Relaxed structures: Ir2NiGa

In Ir2NiGa, one Ir atom in 16 was replaced by Mn or Pt. All runs used one cell of 32 atoms, in which the atoms and the lattice relaxed.

Ir2NiGa (Fm-3m), spin-polarized, relaxed in r2SCAN+rVV10:
{"group": "Fm-3m", "cell": {"a": 5.938}, "sites": [["Ga", "4b", 0, 0, 0.5], ["Ir", "8c", 0.25, 0.25, 0.25], ["Ni", "4a", 0, 0, 0]]}

Mn substituting for Ir in Ir2NiGa (Fm-3m), 1 in 16, spin-polarized, relaxed in r2SCAN:
{"group": "F-43m", "cell": {"a": 11.915}, "sites": [["Ga", "16e", 0.1262, 0.1262, 0.8738], ["Ga", "16e", 0.1263, 0.1263, 0.3737], ["Ir", "4b", 0, 0, 0.5], ["Ir", "4c", 0.25, 0.25, 0.25], ["Ir", "4d", 0.25, 0.25, 0.75], ["Ir", "24f", 0, 0, 0.2508], ["Ir", "24g", 0.0001, 0.25, 0.75], ["Mn", "4a", 0, 0, 0], ["Ni", "16e", 0.1214, 0.1214, 0.1214], ["Ni", "16e", 0.1247, 0.1247, 0.6247]]}

Mn substituting for Ir in Ir2NiGa (Fm-3m), 1 in 16, spin-polarized, relaxed in PBEsol:
{"group": "F-43m", "cell": {"a": 11.845}, "sites": [["Ga", "16e", 0.1253, 0.1253, 0.8747], ["Ga", "16e", 0.126, 0.126, 0.374], ["Ir", "4b", 0, 0, 0.5], ["Ir", "4c", 0.25, 0.25, 0.25], ["Ir", "4d", 0.25, 0.25, 0.75], ["Ir", "24f", 0, 0, 0.2513], ["Ir", "24g", 0.0009, 0.25, 0.25], ["Mn", "4a", 0, 0, 0], ["Ni", "16e", 0.1208, 0.1208, 0.1208], ["Ni", "16e", 0.1252, 0.1252, 0.6252]]}

Mn substituting for Ir in Ir2NiGa (Fm-3m), 1 in 16, spin-polarized, relaxed in r2SCAN+rVV10:
{"group": "F-43m", "cell": {"a": 11.874}, "sites": [["Ga", "16e", 0.126, 0.126, 0.874], ["Ga", "16e", 0.1263, 0.1263, 0.3737], ["Ir", "4b", 0, 0, 0.5], ["Ir", "4c", 0.25, 0.25, 0.25], ["Ir", "4d", 0.25, 0.25, 0.75], ["Ir", "24f", 0, 0, 0.2508], ["Ir", "24g", 0.0001, 0.25, 0.75], ["Mn", "4a", 0, 0, 0], ["Ni", "16e", 0.1214, 0.1214, 0.1214], ["Ni", "16e", 0.1247, 0.1247, 0.6247]]}

Pt substituting for Ir in Ir2NiGa (Fm-3m), 1 in 16, spin-polarized, relaxed in r2SCAN:
{"group": "F-43m", "cell": {"a": 11.924}, "sites": [["Ga", "16e", 0.1253, 0.1253, 0.3747], ["Ga", "16e", 0.1254, 0.1254, 0.8746], ["Ir", "4b", 0, 0, 0.5], ["Ir", "4c", 0.25, 0.25, 0.25], ["Ir", "4d", 0.25, 0.25, 0.75], ["Ir", "24f", 0, 0, 0.251], ["Ir", "24g", 0.0003, 0.25, 0.75], ["Ni", "16e", 0.125, 0.125, 0.625], ["Ni", "16e", 0.1256, 0.1256, 0.1256], ["Pt", "4a", 0, 0, 0]]}

Pt substituting for Ir in Ir2NiGa (Fm-3m), 1 in 16, spin-polarized, relaxed in PBEsol:
{"group": "F-43m", "cell": {"a": 11.87}, "sites": [["Ga", "16e", 0.1251, 0.1251, 0.8749], ["Ga", "16e", 0.1254, 0.1254, 0.3746], ["Ir", "4b", 0, 0, 0.5], ["Ir", "4c", 0.25, 0.25, 0.25], ["Ir", "4d", 0.25, 0.25, 0.75], ["Ir", "24f", 0, 0, 0.2518], ["Ir", "24g", 0.0003, 0.25, 0.75], ["Ni", "16e", 0.1253, 0.1253, 0.6253], ["Ni", "16e", 0.1254, 0.1254, 0.1254], ["Pt", "4a", 0, 0, 0]]}

Pt substituting for Ir in Ir2NiGa (Fm-3m), 1 in 16, spin-polarized, relaxed in r2SCAN+rVV10:
{"group": "F-43m", "cell": {"a": 11.885}, "sites": [["Ga", "16e", 0.1253, 0.1253, 0.3747], ["Ga", "16e", 0.1254, 0.1254, 0.8746], ["Ir", "4b", 0, 0, 0.5], ["Ir", "4c", 0.25, 0.25, 0.25], ["Ir", "4d", 0.25, 0.25, 0.75], ["Ir", "24f", 0, 0, 0.2509], ["Ir", "24g", 0.0003, 0.25, 0.75], ["Ni", "16e", 0.125, 0.125, 0.625], ["Ni", "16e", 0.1256, 0.1256, 0.1256], ["Pt", "4a", 0, 0, 0]]}
